Relaxed structures: CoTi

The outermost plane of Ti on both faces of a (110) film of CoTi was replaced by Mn, Ga or Zr. The film has 8 atoms in its cell. They relaxed, at the in-plane lattice that an earlier step gave it.

A (110) film of CoTi, about 8 Å thick, relaxed in PBEsol (VASP):
8
Lattice="2.9313 0 0 0 4.1455 0 0 0 19.225" pbc="T T F"
Ti 1.466 0 6.437
Co 0 2.073 6.733
Co 0 0 8.533
Ti 1.466 2.073 8.568
Ti 1.466 0 10.657
Co 0 2.073 10.692
Co 0 0 12.492
Ti 1.466 2.073 12.788

A (110) film of CoTi, about 8 Å thick, with Mn for the outermost Ti, spin-polarized, relaxed in PBEsol (VASP):
8
Lattice="2.9313 0 0 0 4.1455 0 0 0 19.3498" pbc="T T F"
Mn 1.466 0 6.623
Co 0 2.073 6.824
Ti 1.466 2.073 8.599
Co 0 0 8.67
Co 0 2.073 10.68
Ti 1.466 0 10.751
Co 0 0 12.526
Mn 1.466 2.073 12.727

A (110) film of CoTi, about 8 Å thick, with Ga for the outermost Ti, spin-polarized, relaxed in PBEsol (VASP):
8
Lattice="2.9313 0 0 0 4.1455 0 0 0 19.3498" pbc="T T F"
Ga 1.466 0 6.604
Co 0 2.073 6.747
Ti 1.466 2.073 8.573
Co 0 0 8.739
Co 0 2.073 10.611
Ti 1.466 0 10.776
Co 0 0 12.603
Ga 1.466 2.073 12.746

A (110) film of CoTi, about 8 Å thick, with Zr for the outermost Ti, relaxed in PBEsol (VASP):
8
Lattice="2.9313 0 0 0 4.1455 0 0 0 19.3498" pbc="T T F"
Zr 1.466 0 6.289
Co 0 2.073 6.775
Co 0 0 8.638
Ti 1.466 2.073 8.638
Ti 1.466 0 10.712
Co 0 2.073 10.712
Co 0 0 12.575
Zr 1.466 2.073 13.061
